Relaxed structures from a DFT study of Ta on Si's site in Si3N4 (P31c)

They can include metastable forms and reference structures, such as a clean host or a free molecule. Learned potentials proposed many of the starting structures, and made any amorphous part.

A periodic cell (N48Si35Ta, charge -5), relaxed in HSE06:
84
Lattice="3.8763 -6.7139 5.6197 -7.7525 0 5.6197 -3.8763 -6.7139 -5.6197" pbc="T T T"
N -3.974 -6.692 -4.029
N -2.978 -8.785 -2.743
N -2.623 -4.674 -2.653
N -6.444 -6.703 -2.588
N -5.102 -9.352 -1.258
N -1.057 -6.397 -1.269
N -1.189 -2.721 -1.29
Si -3.599 -8.426 -1.182
N -3.954 -6.7 -1.185
N -8.833 -6.413 -1.235
Si -5.594 -6.157 -1.2
Si -2.614 -5.607 -1.205
N -5.639 -4.42 -1.229
Ta -1.15 -10.453 -0.521
Si -6.244 -9.642 0.011
Si -8.035 -7.272 -0.014
Si -0.207 -7.258 0.005
Si -5.278 -3.312 0.013
Si -2.348 -2.89 -0.004
N -2.646 -8.799 0.142
N -6.373 -6.762 0.23
N -2.712 -4.597 0.201
Si 0.231 -11.71 1.53
N -5.597 -9.053 1.541
N -8.839 -7.061 1.538
N -1.034 -7.013 1.53
N -5.056 -4.132 1.532
Si -2.545 -7.884 1.552
Si -10.431 -7.815 1.557
Si -5.528 -7.315 1.639
N -3.897 -6.74 1.643
Si -3.57 -5.048 1.641
N -1.764 -2.366 1.553
N -1.024 -10.627 1.669
Si -1.722 -0.611 1.675
N -3.68 -11.145 2.402
N -7.773 -4.521 2.46
N -0.042 -4.495 2.496
Si -5.06 -10.201 2.739
Si -4.309 -12.741 2.789
N -5.928 -11.694 2.753
Si -2.182 -10.475 2.812
Si -8.03 -6.2 2.807
Si -0.211 -6.169 2.839
Si -6.214 -3.863 2.786
Si -9.137 -3.488 2.772
Si -1.354 -3.467 2.825
Si 1.549 -3.742 2.932
N -2.646 -8.802 3.02
N -6.357 -6.696 3.028
N -2.664 -4.625 3.037
N -6.589 -2.196 2.977
N 1.388 -6.75 3.077
N -7.956 -11.26 3.587
Si -6.619 -12.251 4.338
N -4.968 -9.389 4.294
N -5.59 -4.405 4.306
Si -3.555 -8.411 4.42
N -1.075 -6.431 4.362
Si -7.479 -1.765 4.413
N -3.911 -6.723 4.457
Si -5.534 -6.132 4.475
Si -2.6 -5.584 4.502
Si 2.253 -6.047 4.595
N -7.563 -8.804 5.186
N -0.066 -9.026 5.26
N -3.918 -2.244 5.315
Si -6.135 -9.575 5.592
Si -0.264 -7.338 5.615
Si -5.266 -3.292 5.621
N -6.481 -11.255 5.819
N -2.659 -8.838 5.83
N 1.37 -6.969 5.834
N -6.537 -2.134 5.78
N -6.335 -6.632 5.891
N -2.793 -4.573 5.859
N -5.524 -9.019 7.142
N -1.046 -7.104 7.134
N -5.17 -4.082 7.097
Si -2.609 -7.825 7.253
Si -5.528 -7.262 7.311
N -3.902 -6.7 7.281
Si -3.678 -4.939 7.532
N -3.897 -6.858 10.067

A periodic cell (N48Si35Ta, charge -5, net moment 2 μB), relaxed in HSE06:
84
Lattice="3.8763 -6.7139 5.6197 -7.7525 0 5.6197 -3.8763 -6.7139 -5.6197" pbc="T T T"
N -3.951 -6.691 -4.039
N -2.927 -8.793 -2.734
N -6.431 -6.702 -2.599
N -2.622 -4.649 -2.608
N -5.108 -9.35 -1.265
N -1.055 -6.403 -1.261
N -1.181 -2.692 -1.287
Si -3.596 -8.444 -1.182
N -3.95 -6.704 -1.197
N -8.808 -6.415 -1.236
Si -5.586 -6.158 -1.207
Si -2.612 -5.616 -1.179
N -5.623 -4.419 -1.236
Ta -1.35 -10.412 -0.548
Si -6.243 -9.644 0.013
Si -8.025 -7.268 -0.011
Si -0.228 -7.292 0.014
Si -5.278 -3.305 0.006
Si -2.345 -2.885 -0.008
N -2.653 -8.704 0.168
N -6.361 -6.764 0.227
N -2.71 -4.593 0.217
N -5.591 -9.059 1.54
N -8.824 -7.059 1.545
N -1.033 -7.009 1.545
N -5.064 -4.113 1.532
N -1.767 -2.349 1.549
Si 0.294 -11.714 1.578
N -1.057 -10.746 1.626
Si -10.409 -7.817 1.558
Si -2.553 -7.844 1.589
Si -5.53 -7.32 1.641
Si -3.588 -5.033 1.65
N -3.911 -6.719 1.669
Si -1.71 -0.591 1.659
N -3.675 -11.142 2.403
N -0.102 -4.498 2.446
N -7.775 -4.516 2.475
N -5.88 -11.759 2.705
Si -5.076 -10.226 2.737
Si -4.3 -12.75 2.774
Si -2.176 -10.491 2.801
Si -8.026 -6.198 2.817
Si -0.228 -6.163 2.834
Si -6.217 -3.852 2.793
Si -9.129 -3.471 2.779
Si -1.395 -3.459 2.823
Si 1.475 -3.798 2.868
N -2.631 -8.808 3.027
N -6.361 -6.705 3.029
N -6.592 -2.184 2.981
N 1.39 -6.723 3.053
N -2.692 -4.614 3.052
N -7.806 -11.122 3.623
Si -6.574 -12.204 4.337
N -4.988 -9.404 4.295
N -5.592 -4.411 4.306
Si -3.568 -8.431 4.421
N -1.073 -6.419 4.362
Si -7.468 -1.733 4.417
N -3.914 -6.736 4.461
Si -5.538 -6.141 4.47
Si 2.262 -6.062 4.533
Si -2.611 -5.584 4.513
N -0.061 -9.024 5.243
N -7.627 -8.86 5.225
N -3.918 -2.245 5.328
Si -6.172 -9.617 5.589
Si -0.254 -7.337 5.605
Si -5.261 -3.304 5.624
N -2.667 -8.844 5.829
N 1.385 -6.954 5.808
N -6.529 -2.131 5.781
N -6.405 -11.306 5.881
N -6.349 -6.667 5.871
N -2.802 -4.569 5.861
N -5.545 -9.024 7.137
N -1.026 -7.138 7.126
N -5.187 -4.117 7.091
Si -2.605 -7.822 7.248
Si -5.525 -7.269 7.287
N -3.905 -6.7 7.283
Si -3.669 -4.927 7.573
N -3.878 -6.814 10.061

A periodic cell (N48Si35Ta, charge +1), relaxed in DD-RSH-CAM:
84
Lattice="3.8763 -6.7139 5.6197 -7.7525 0 5.6197 -3.8763 -6.7139 -5.6197" pbc="T T T"
N -3.867 -6.744 -3.968
N -2.659 -8.887 -2.587
N -6.33 -6.671 -2.589
N -2.584 -4.611 -2.596
N -1.691 -11.269 -1.456
N -5.041 -9.338 -1.286
N -8.796 -6.377 -1.25
N -1.025 -6.38 -1.27
N -1.159 -2.62 -1.269
Si -3.602 -8.396 -1.204
N -3.879 -6.696 -1.18
Si -5.516 -6.128 -1.15
Si -2.556 -5.579 -1.155
N -5.597 -4.397 -1.209
Ta -1.282 -10.06 -0.036
Si -6.183 -9.59 0.003
Si -7.98 -7.256 0.012
Si -0.185 -7.158 0.009
Si -5.224 -3.26 0.035
Si -2.309 -2.884 0.009
N -2.688 -8.777 0.221
N -6.332 -6.75 0.223
N -2.687 -4.567 0.219
N -5.557 -9.024 1.536
N -8.786 -7.006 1.543
N -1.042 -7.024 1.52
N -5.031 -4.081 1.549
N -1.685 -2.318 1.539
Si -10.296 -7.855 1.643
Si -3.571 -5 1.65
Si -1.635 -0.587 1.649
Si 0.335 -11.775 1.699
N -1.151 -10.89 1.697
Si -2.584 -7.803 1.669
Si -5.516 -7.289 1.653
N -3.893 -6.695 1.659
N -3.881 -11.188 2.521
N -7.741 -4.471 2.507
N -0.025 -4.509 2.476
Si 1.536 -3.865 2.709
Si -4.105 -12.87 2.829
Si -5.227 -10.154 2.808
Si -0.24 -6.192 2.817
Si -7.97 -6.148 2.816
Si -6.175 -3.819 2.81
Si -1.358 -3.455 2.805
Si -9.076 -3.433 2.818
Si -2.34 -10.546 2.906
N -6.51 -11.31 3.017
N -2.672 -8.847 3.031
N 1.372 -6.799 3.003
N -6.331 -6.679 3.037
N -2.623 -4.612 3.026
N -6.556 -2.141 3.024
N -4.999 -9.352 4.345
N -5.546 -4.386 4.326
Si -6.471 -12.309 4.431
N -1.031 -6.412 4.351
Si 2.227 -6.271 4.392
Si -5.49 -6.111 4.447
Si -3.546 -8.401 4.463
N -3.871 -6.709 4.46
Si -2.557 -5.586 4.456
Si -7.427 -1.724 4.458
N -0.001 -8.95 5.334
N -7.622 -8.81 5.25
N -3.87 -2.22 5.316
Si -6.124 -9.576 5.616
Si -0.233 -7.27 5.636
Si -5.204 -3.265 5.594
N -6.734 -11.228 5.79
N -2.612 -8.8 5.844
N 1.424 -6.757 5.829
N -2.675 -4.562 5.829
N -6.486 -2.118 5.836
N -6.304 -6.658 5.859
N -5.531 -9.036 7.139
N -5.036 -4.097 7.108
Si -5.497 -7.296 7.246
N -1.028 -7.008 7.17
Si -3.565 -5.007 7.247
Si -2.558 -7.824 7.274
N -3.876 -6.705 7.276
N -3.878 -6.748 10.068

A periodic cell (N48Si35Ta, net moment 1 μB), relaxed in DD-RSH-CAM:
84
Lattice="3.8763 -6.7139 5.6197 -7.7525 0 5.6197 -3.8763 -6.7139 -5.6197" pbc="T T T"
N -3.866 -6.745 -3.971
N -2.681 -8.888 -2.598
N -6.342 -6.682 -2.583
N -2.582 -4.609 -2.595
N -5.042 -9.337 -1.282
N -1.026 -6.36 -1.264
N -1.16 -2.626 -1.266
Si -3.583 -8.4 -1.183
N -3.889 -6.686 -1.192
N -8.802 -6.38 -1.248
Si -5.52 -6.125 -1.152
Si -2.565 -5.576 -1.155
N -5.624 -4.394 -1.196
Ta -1.22 -10.058 -0.036
Si -6.181 -9.588 0.006
Si -7.983 -7.256 0.016
Si -0.186 -7.154 0.012
Si -5.233 -3.259 0.035
Si -2.314 -2.88 0.012
N -2.69 -8.73 0.22
N -6.336 -6.749 0.226
N -2.696 -4.562 0.222
N -5.57 -9.02 1.545
N -8.787 -7.01 1.549
N -1.045 -7.012 1.526
N -1.692 -2.315 1.542
Si -10.305 -7.859 1.646
N -5.033 -4.073 1.553
Si -1.636 -0.579 1.649
Si 0.314 -11.766 1.706
N -1.174 -10.94 1.73
Si -2.586 -7.809 1.65
Si -5.516 -7.284 1.657
N -3.899 -6.685 1.674
Si -3.574 -4.997 1.656
N -3.893 -11.189 2.526
N -7.742 -4.469 2.503
N -0.039 -4.508 2.462
Si 1.526 -3.873 2.736
Si -4.11 -12.868 2.833
Si -5.231 -10.153 2.814
Si -0.241 -6.19 2.817
Si -7.976 -6.146 2.822
Si -6.178 -3.817 2.811
Si -1.356 -3.45 2.81
Si -9.08 -3.433 2.816
Si -2.341 -10.548 2.894
N -6.514 -11.31 3.022
N -2.673 -8.844 3.031
N 1.356 -6.83 3.007
N -6.333 -6.67 3.04
N -2.632 -4.601 3.034
N -6.56 -2.139 3.023
N 2.174 -4.593 4.13
N -4.991 -9.356 4.349
N -5.547 -4.379 4.326
Si -6.482 -12.308 4.44
N -1.035 -6.407 4.356
Si 2.224 -6.259 4.379
Si -3.545 -8.401 4.457
N -3.875 -6.706 4.467
Si -5.493 -6.105 4.454
Si -2.561 -5.582 4.46
Si -7.43 -1.724 4.46
N -7.582 -8.764 5.212
N -0.009 -8.95 5.334
N -3.871 -2.218 5.317
Si -6.132 -9.569 5.614
Si -0.232 -7.267 5.637
Si -5.207 -3.263 5.601
N -6.725 -11.229 5.796
N -2.616 -8.793 5.847
N 1.425 -6.769 5.824
N -2.683 -4.56 5.836
N -6.485 -2.116 5.832
N -6.305 -6.627 5.872
N -5.526 -9.035 7.138
N -5.045 -4.088 7.11
Si -5.507 -7.294 7.248
N -1.032 -7.007 7.171
Si -2.565 -7.819 7.275
N -3.884 -6.701 7.282
Si -3.581 -4.999 7.259
N -3.879 -6.756 10.071

A periodic cell (N48Si35Ta, charge -1, net moment 2 μB), relaxed in DD-RSH-CAM:
84
Lattice="3.8763 -6.7139 5.6197 -7.7525 0 5.6197 -3.8763 -6.7139 -5.6197" pbc="T T T"
N -3.859 -6.743 -3.988
N -2.7 -8.884 -2.629
N -6.336 -6.686 -2.58
N -2.541 -4.63 -2.602
N -5.034 -9.337 -1.293
N -8.793 -6.378 -1.252
N -1.009 -6.364 -1.265
N -1.148 -2.628 -1.271
Si -3.553 -8.411 -1.172
N -3.88 -6.684 -1.202
Si -5.509 -6.12 -1.153
Si -2.549 -5.584 -1.16
N -5.655 -4.393 -1.154
Ta -1.13 -10.182 -0.027
Si -6.165 -9.585 -0.003
Si -7.972 -7.252 0.01
Si -0.184 -7.182 0.014
Si -5.23 -3.252 0.043
Si -2.308 -2.877 0.005
N -2.686 -8.754 0.208
N -6.324 -6.753 0.225
N -2.689 -4.56 0.214
N -5.573 -9.02 1.545
N -8.774 -7.012 1.544
N -1.046 -7.009 1.52
N -1.693 -2.306 1.533
Si -10.302 -7.851 1.635
Si -2.576 -7.839 1.608
Si -3.562 -5.005 1.65
N -5.014 -4.062 1.559
Si -1.628 -0.567 1.644
Si 0.307 -11.759 1.71
Si -5.502 -7.284 1.654
N -3.888 -6.689 1.665
N -1.12 -10.91 1.853
N -0.049 -4.508 2.418
N -3.875 -11.18 2.532
N -7.721 -4.468 2.498
Si 1.515 -3.859 2.699
Si -4.096 -12.857 2.832
Si -5.215 -10.149 2.815
Si -0.235 -6.192 2.803
Si -7.967 -6.146 2.823
Si -6.165 -3.811 2.808
Si -9.064 -3.438 2.809
Si -1.349 -3.445 2.799
Si -2.322 -10.524 2.918
N -6.501 -11.306 3.019
N -2.67 -8.826 3.032
N 1.349 -6.856 3.011
N -6.32 -6.667 3.037
N -2.629 -4.594 3.03
N -6.55 -2.132 3.017
N 2.143 -4.599 4.053
N -4.969 -9.353 4.347
N -5.539 -4.374 4.32
Si -6.475 -12.298 4.445
N -1.027 -6.395 4.352
Si 2.227 -6.227 4.375
Si -3.535 -8.388 4.451
N -3.869 -6.694 4.468
Si -5.492 -6.102 4.459
Si -2.553 -5.574 4.455
Si -7.426 -1.711 4.45
N -7.55 -8.763 5.228
N -0.004 -8.944 5.332
N -3.856 -2.213 5.3
Si -6.119 -9.56 5.611
Si -0.223 -7.258 5.631
Si -5.194 -3.251 5.583
N -6.687 -11.229 5.805
N -2.605 -8.775 5.846
N 1.429 -6.755 5.823
N -2.674 -4.554 5.833
N -6.471 -2.103 5.814
N -6.3 -6.613 5.879
N -5.491 -9.034 7.136
N -5.037 -4.071 7.086
N -1.024 -6.996 7.169
Si -2.56 -7.804 7.273
Si -5.505 -7.293 7.252
N -3.88 -6.689 7.281
Si -3.579 -4.986 7.259
N -3.874 -6.746 10.06

A periodic cell (N48Si35Ta, charge -2, net moment 1 μB), relaxed in DD-RSH-CAM:
84
Lattice="3.8763 -6.7139 5.6197 -7.7525 0 5.6197 -3.8763 -6.7139 -5.6197" pbc="T T T"
Si -5.453 -7.002 -3.978
N -3.707 -6.872 -3.987
Si -3.52 -5.183 -3.931
N -2.618 -8.907 -2.569
N -2.598 -4.59 -2.609
N -6.406 -6.791 -2.508
N -1.733 -11.28 -1.362
N -5.01 -9.316 -1.278
N -1.032 -6.358 -1.263
N -5.582 -4.336 -1.315
N -1.156 -2.611 -1.263
Si -3.553 -8.361 -1.196
N -3.895 -6.65 -1.218
N -8.804 -6.373 -1.241
Si -5.531 -6.067 -1.201
Si -2.572 -5.542 -1.154
Si -6.142 -9.57 0.006
Si -7.943 -7.247 -0.003
Si -0.228 -7.179 0.037
Si -5.257 -3.256 -0.028
Si -2.308 -2.798 0.052
N -2.688 -8.662 0.208
N -6.316 -6.694 0.22
N -2.679 -4.516 0.219
Ta -1.271 -10.112 0.282
N -1.069 -6.961 1.546
N -5.051 -4.063 1.518
N -1.677 -2.223 1.55
N -5.56 -8.994 1.55
Si -5.498 -7.25 1.645
N -8.716 -7.054 1.551
Si -3.566 -4.964 1.64
N -1.329 -11.775 1.678
Si -10.208 -7.951 1.652
Si -2.595 -7.82 1.678
N -3.893 -6.643 1.671
N -3.856 -11.168 2.505
N -7.746 -4.465 2.515
N -0.023 -4.468 2.485
Si -2.202 -10.469 2.632
Si -4.094 -12.844 2.84
Si -5.175 -10.133 2.827
Si -7.967 -6.151 2.829
Si -0.246 -6.146 2.818
Si 1.563 -3.881 2.822
Si -6.176 -3.808 2.796
Si -9.089 -3.421 2.825
Si -1.35 -3.378 2.783
N -6.483 -11.299 3.024
N 1.365 -6.773 2.988
N -6.325 -6.659 3.041
N -2.628 -4.559 3.027
N -6.557 -2.132 3.025
N -2.794 -8.772 3.075
N -5.535 -4.374 4.315
Si -6.477 -12.295 4.445
N -5.044 -9.336 4.381
N -1.043 -6.385 4.356
Si 2.215 -6.231 4.393
Si -2.565 -5.555 4.448
Si -3.598 -8.377 4.487
N -3.892 -6.664 4.505
Si -5.505 -6.096 4.46
Si -7.422 -1.717 4.472
N -0.033 -8.944 5.325
N -7.653 -8.811 5.344
N -3.839 -2.218 5.316
Si -0.245 -7.271 5.631
Si -5.165 -3.281 5.602
Si -6.175 -9.577 5.653
N -6.68 -11.251 5.823
N 1.408 -6.851 5.758
N -2.672 -4.539 5.836
N -6.44 -2.154 5.811
N -2.637 -8.787 5.854
N -6.328 -6.64 5.86
N -5.026 -4.091 7.14
N -5.506 -9.017 7.151
Si -5.509 -7.277 7.244
N -1.04 -6.987 7.169
Si -2.561 -7.811 7.275
N -3.879 -6.689 7.285
Si -3.552 -4.99 7.268
N -3.878 -6.745 10.068

A periodic cell (N48Si35Ta, charge -3), relaxed in DD-RSH-CAM:
84
Lattice="3.8763 -6.7139 5.6197 -7.7525 0 5.6197 -3.8763 -6.7139 -5.6197" pbc="T T T"
Si -5.447 -6.962 -3.98
N -3.705 -6.777 -3.987
N -2.632 -8.887 -2.584
N -2.594 -4.586 -2.584
N -6.417 -6.835 -2.486
N -1.724 -11.282 -1.378
N -5 -9.326 -1.266
N -8.804 -6.399 -1.251
N -1.027 -6.357 -1.26
N -5.584 -4.356 -1.305
N -1.148 -2.612 -1.258
Si -3.536 -8.369 -1.183
N -3.892 -6.66 -1.2
Si -5.531 -6.087 -1.202
Si -2.572 -5.545 -1.156
Si -6.138 -9.574 0.011
Si -7.944 -7.251 -0.001
Si -0.224 -7.189 0.032
Si -5.259 -3.269 -0.03
Si -2.302 -2.793 0.056
N -2.666 -8.667 0.214
N -6.315 -6.701 0.228
N -2.675 -4.52 0.225
Ta -1.218 -10.146 0.307
N -1.065 -6.966 1.543
N -5.051 -4.067 1.524
N -5.562 -8.996 1.558
N -8.706 -7.055 1.554
Si -3.562 -4.966 1.64
N -1.665 -2.229 1.551
N -1.449 -11.858 1.681
Si 0.258 -11.702 1.695
Si -10.239 -7.888 1.651
Si -2.592 -7.829 1.676
Si -5.496 -7.251 1.651
N -3.892 -6.645 1.677
N -3.866 -11.173 2.532
N -7.748 -4.46 2.522
N -0.018 -4.468 2.487
Si -2.193 -10.486 2.624
Si -4.085 -12.856 2.844
Si -5.18 -10.138 2.84
Si -7.972 -6.146 2.829
Si -0.24 -6.149 2.811
Si 1.567 -3.864 2.826
Si -6.179 -3.806 2.8
Si -9.101 -3.419 2.831
Si -1.341 -3.374 2.785
N -6.483 -11.31 3.013
N 1.367 -6.775 2.977
N -6.322 -6.647 3.043
N -2.624 -4.558 3.028
N -6.55 -2.129 3.024
N -2.8 -8.774 3.072
N -5.539 -4.365 4.323
Si -6.471 -12.308 4.435
N -5.049 -9.333 4.388
N -1.039 -6.389 4.351
Si 2.219 -6.228 4.382
Si -2.561 -5.559 4.445
Si -3.603 -8.383 4.482
N -3.891 -6.663 4.505
Si -5.504 -6.091 4.464
Si -7.421 -1.711 4.47
N -0.036 -8.959 5.327
N -7.642 -8.799 5.304
N -3.836 -2.223 5.323
Si -0.238 -7.283 5.621
Si -5.176 -3.266 5.612
Si -6.195 -9.591 5.665
N 1.419 -6.898 5.726
N -6.654 -11.27 5.782
N -2.67 -4.544 5.832
N -6.443 -2.128 5.817
N -2.635 -8.791 5.85
N -6.325 -6.631 5.862
N -5.489 -9.018 7.148
N -5.026 -4.087 7.138
Si -5.506 -7.283 7.238
N -1.033 -6.992 7.16
Si -2.556 -7.812 7.269
N -3.876 -6.691 7.275
Si -3.553 -4.991 7.264
N -3.878 -6.749 10.046

A periodic cell (N48Si35Ta, charge -4, net moment 1 μB), relaxed in DD-RSH-CAM:
84
Lattice="3.8763 -6.7139 5.6197 -7.7525 0 5.6197 -3.8763 -6.7139 -5.6197" pbc="T T T"
N -3.953 -6.695 -4.027
N -2.916 -8.798 -2.729
N -6.432 -6.69 -2.594
N -2.61 -4.654 -2.618
N -5.101 -9.35 -1.265
N -1.047 -6.395 -1.265
N -1.182 -2.698 -1.275
Si -3.604 -8.424 -1.194
N -3.943 -6.702 -1.195
N -8.833 -6.4 -1.228
Si -5.585 -6.154 -1.202
Si -2.603 -5.611 -1.179
N -5.615 -4.417 -1.244
Ta -1.183 -10.412 -0.535
Si -6.242 -9.64 0.012
Si -8.028 -7.262 -0.012
Si -0.205 -7.254 0.01
Si -5.273 -3.31 0.008
Si -2.345 -2.888 0.008
N -2.636 -8.79 0.124
N -6.363 -6.764 0.222
N -2.712 -4.594 0.211
N -5.593 -9.053 1.54
Si -2.549 -7.887 1.549
N -8.829 -7.045 1.541
N -1.034 -7.021 1.531
N -5.061 -4.129 1.529
Si 0.284 -11.724 1.611
N -1.07 -10.759 1.619
Si -10.407 -7.817 1.562
Si -5.524 -7.315 1.634
N -3.893 -6.744 1.636
Si -3.58 -5.049 1.641
N -1.757 -2.353 1.559
Si -1.716 -0.598 1.672
N -3.695 -11.148 2.421
N -7.774 -4.513 2.485
N -0.078 -4.498 2.494
N -5.934 -11.701 2.748
Si -5.072 -10.205 2.741
Si -4.312 -12.742 2.792
Si -2.191 -10.504 2.8
Si -8.017 -6.194 2.813
Si -0.231 -6.171 2.837
Si -6.212 -3.854 2.788
Si -9.119 -3.468 2.797
Si -1.388 -3.466 2.827
Si 1.5 -3.781 2.871
N -2.645 -8.824 3.004
N -6.348 -6.691 3.021
N -2.673 -4.635 3.038
N -6.603 -2.188 2.977
N 1.393 -6.709 3.06
N -7.953 -11.229 3.578
Si -6.616 -12.243 4.321
N -4.975 -9.399 4.304
N -5.587 -4.404 4.303
Si -3.551 -8.422 4.412
N -3.906 -6.732 4.45
N -1.071 -6.428 4.364
Si -7.47 -1.747 4.421
Si -5.526 -6.132 4.465
Si -2.603 -5.588 4.505
Si 2.242 -6.083 4.559
N -7.575 -8.818 5.226
N -0.059 -9.022 5.283
N -3.915 -2.236 5.334
Si -6.137 -9.582 5.605
Si -0.265 -7.337 5.623
Si -5.26 -3.289 5.611
N -6.561 -11.26 5.816
N -2.652 -8.833 5.82
N 1.375 -6.964 5.826
N -6.522 -2.121 5.779
N -6.329 -6.654 5.875
N -2.802 -4.569 5.855
N -1.048 -7.102 7.137
N -5.188 -4.091 7.083
N -5.532 -9.022 7.152
Si -2.609 -7.825 7.248
Si -5.521 -7.26 7.298
N -3.903 -6.699 7.282
Si -3.683 -4.934 7.53
N -3.905 -6.837 10.074

A periodic cell (N48Si35Ta, charge -5), relaxed in DD-RSH-CAM:
84
Lattice="3.8763 -6.7139 5.6197 -7.7525 0 5.6197 -3.8763 -6.7139 -5.6197" pbc="T T T"
N -3.966 -6.692 -4.033
N -2.983 -8.783 -2.747
N -2.615 -4.674 -2.652
N -6.435 -6.691 -2.595
N -5.103 -9.349 -1.26
N -1.053 -6.394 -1.266
N -1.186 -2.721 -1.282
Si -3.603 -8.419 -1.187
N -3.953 -6.693 -1.192
N -8.831 -6.41 -1.232
Si -5.591 -6.151 -1.204
Si -2.611 -5.606 -1.202
N -5.636 -4.415 -1.225
Ta -1.156 -10.47 -0.534
Si -6.241 -9.642 0.01
Si -8.032 -7.27 -0.012
Si -0.206 -7.262 0.007
Si -5.278 -3.309 0.017
Si -2.349 -2.886 0.003
N -2.651 -8.775 0.137
N -6.368 -6.764 0.223
N -2.721 -4.593 0.198
Si 0.236 -11.712 1.548
N -5.597 -9.053 1.541
Si -2.549 -7.877 1.55
N -8.834 -7.057 1.541
N -1.036 -7.01 1.529
N -5.058 -4.127 1.535
Si -10.427 -7.815 1.556
Si -5.527 -7.314 1.634
N -3.9 -6.734 1.642
Si -3.573 -5.045 1.639
N -1.76 -2.364 1.557
N -1.041 -10.665 1.676
Si -1.718 -0.609 1.671
N -3.688 -11.14 2.43
N -7.771 -4.52 2.478
N -0.046 -4.495 2.503
Si -5.067 -10.199 2.746
Si -4.312 -12.736 2.793
N -5.931 -11.691 2.752
Si -2.188 -10.478 2.818
Si -8.026 -6.199 2.812
Si -0.211 -6.167 2.838
Si -6.213 -3.862 2.79
Si -9.131 -3.486 2.782
Si -1.355 -3.467 2.826
Si 1.544 -3.738 2.921
N -2.654 -8.804 3.013
N -6.351 -6.689 3.022
N -2.659 -4.631 3.03
N -6.595 -2.197 2.974
N 1.387 -6.749 3.062
N -7.963 -11.292 3.578
Si -6.628 -12.255 4.331
N -4.971 -9.387 4.3
N -5.587 -4.404 4.307
Si -3.555 -8.411 4.416
N -1.07 -6.432 4.363
Si -7.475 -1.767 4.415
N -3.907 -6.723 4.452
Si -5.53 -6.131 4.47
Si -2.596 -5.586 4.495
Si 2.251 -6.059 4.584
N -7.564 -8.808 5.207
N -0.067 -9.024 5.282
N -3.914 -2.24 5.328
Si -6.14 -9.577 5.598
Si -0.262 -7.336 5.62
Si -5.261 -3.289 5.62
N -6.516 -11.252 5.812
N -2.655 -8.831 5.823
N 1.376 -6.984 5.828
N -2.792 -4.571 5.847
N -6.526 -2.128 5.776
N -6.329 -6.644 5.88
N -5.519 -9.028 7.145
N -1.049 -7.099 7.136
N -5.166 -4.079 7.091
Si -2.608 -7.826 7.251
Si -5.526 -7.269 7.303
N -3.903 -6.707 7.275
Si -3.682 -4.946 7.529
N -3.898 -6.867 10.066

A periodic cell (N48Si35Ta, charge -5, net moment 2 μB), relaxed in DD-RSH-CAM:
84
Lattice="3.8763 -6.7139 5.6197 -7.7525 0 5.6197 -3.8763 -6.7139 -5.6197" pbc="T T T"
N -3.948 -6.694 -4.043
N -2.934 -8.792 -2.74
N -6.426 -6.692 -2.606
N -2.614 -4.654 -2.612
N -5.108 -9.348 -1.267
N -1.053 -6.404 -1.261
N -1.182 -2.691 -1.283
Si -3.598 -8.436 -1.187
N -3.949 -6.699 -1.204
N -8.809 -6.416 -1.235
Si -5.584 -6.154 -1.211
Si -2.609 -5.614 -1.181
N -5.622 -4.415 -1.231
Ta -1.341 -10.411 -0.549
Si -6.241 -9.643 0.014
Si -8.023 -7.268 -0.011
Si -0.225 -7.294 0.013
Si -5.278 -3.305 0.01
Si -2.347 -2.884 -0.002
N -2.653 -8.694 0.158
N -6.358 -6.77 0.219
N -2.718 -4.591 0.212
N -5.589 -9.059 1.541
N -8.822 -7.056 1.545
N -1.033 -7.011 1.543
N -5.065 -4.112 1.535
Si 0.293 -11.716 1.584
N -1.064 -10.764 1.635
Si -10.407 -7.816 1.556
Si -2.556 -7.844 1.582
Si -5.528 -7.319 1.636
Si -3.589 -5.033 1.648
N -1.765 -2.35 1.552
N -3.911 -6.718 1.664
Si -1.708 -0.592 1.658
N -3.679 -11.14 2.426
N -7.773 -4.515 2.491
N -0.104 -4.499 2.456
N -5.882 -11.755 2.711
Si -5.077 -10.223 2.742
Si -4.305 -12.745 2.779
Si -2.178 -10.493 2.805
Si -8.024 -6.196 2.818
Si -0.229 -6.164 2.832
Si -6.216 -3.852 2.797
Si -9.126 -3.472 2.786
Si -1.395 -3.46 2.825
Si 1.47 -3.794 2.862
N -2.64 -8.811 3.018
N -6.356 -6.694 3.021
N 1.389 -6.721 3.043
N -2.686 -4.621 3.046
N -6.599 -2.185 2.976
N -7.815 -11.142 3.623
Si -6.582 -12.206 4.335
N -4.989 -9.401 4.299
N -5.59 -4.408 4.309
Si -3.567 -8.429 4.417
N -1.07 -6.421 4.362
Si -7.467 -1.735 4.416
N -3.912 -6.735 4.457
Si -5.535 -6.139 4.467
Si 2.258 -6.075 4.528
Si -2.609 -5.585 4.509
N -7.622 -8.86 5.235
N -0.062 -9.024 5.264
N -3.915 -2.244 5.341
Si -6.173 -9.615 5.594
Si -0.255 -7.338 5.61
Si -5.257 -3.301 5.627
N -2.661 -8.836 5.822
N 1.387 -6.967 5.805
N -6.521 -2.126 5.775
N -6.426 -11.302 5.876
N -6.343 -6.676 5.864
N -2.801 -4.567 5.855
N -5.541 -9.027 7.141
N -1.03 -7.129 7.127
N -5.185 -4.111 7.093
Si -2.605 -7.821 7.246
Si -5.524 -7.272 7.283
N -3.905 -6.702 7.283
Si -3.672 -4.93 7.577
N -3.882 -6.82 10.059
